Computed properties of RuWN2 (R-3m)

RuWN2 was derived from TiMoN2 (R-3m; itself made from NbN by substitution) by replacing Mo by W, then replacing Ti by Ru.

The geometry is from PBEsol (VASP, 520 eV cutoff) under symmetry constraints. Values from the machine-learned potential PET-OMAD-S and r2SCAN (VASP) follow a separate relaxation.

Computing times, on virtual CPUs of a shared server
Method | k-points | One run
PBEsol (VASP) | 14×14×14 | 5.6 min on 1 CPU
r2SCAN (VASP) | 14×14×14 | 1.7 min on 16 CPUs
PET-OMAD-S | n/a | under 1 s on 1 CPU
One run is the wall time to compute the 4-atom cell from scratch, at fixed geometry with those k-points, plus any analysis of its bands, orbitals and charges, which differs between methods.

A machine-learned potential finds that this structure, once disturbed, distorts and gains at least 426 meV per atom. The density of states is a broadened average over interpolated bands, and can be 20% or more from the value at the Fermi level itself. The Fermi velocity is from interpolated bands, which at times puts it 10 to 20% too low.

The crystal is trigonal (R-3m). Its primitive cell in POSCAR format:
RuWN2
1.0
1.5903 2.7544 0
-1.5903 2.7544 0
0 -1.8363 4.4531
N Ru W
2 1 1
Direct
0.2485 0.2485 0.7455
0.7515 0.7515 0.2545
0.5 0.5 0.5
0 0 0

Property | PBEsol | PET-OMAD-S | r2SCAN
Formation energy (eV/atom) | 0.286 | 0.267 | n/a
Volume per atom (Å³) | 9.75 | 9.70 | 9.99
Bulk modulus (GPa) | n/a | 340 | n/a
Density of states at E_F (states/eV per atom) | 0.59 | n/a | 0.62
Mean Fermi velocity (10⁵ m/s) | 5.5 | n/a | 5.3

It has no band gap in PBEsol, and the states at the Fermi level are mainly W d and Ru d.

At 0 K, PET-OMAD-S finds it unstable, with imaginary vibration at the zone centre (down to 268i cm⁻¹). In PBEsol it is unstable against its elements.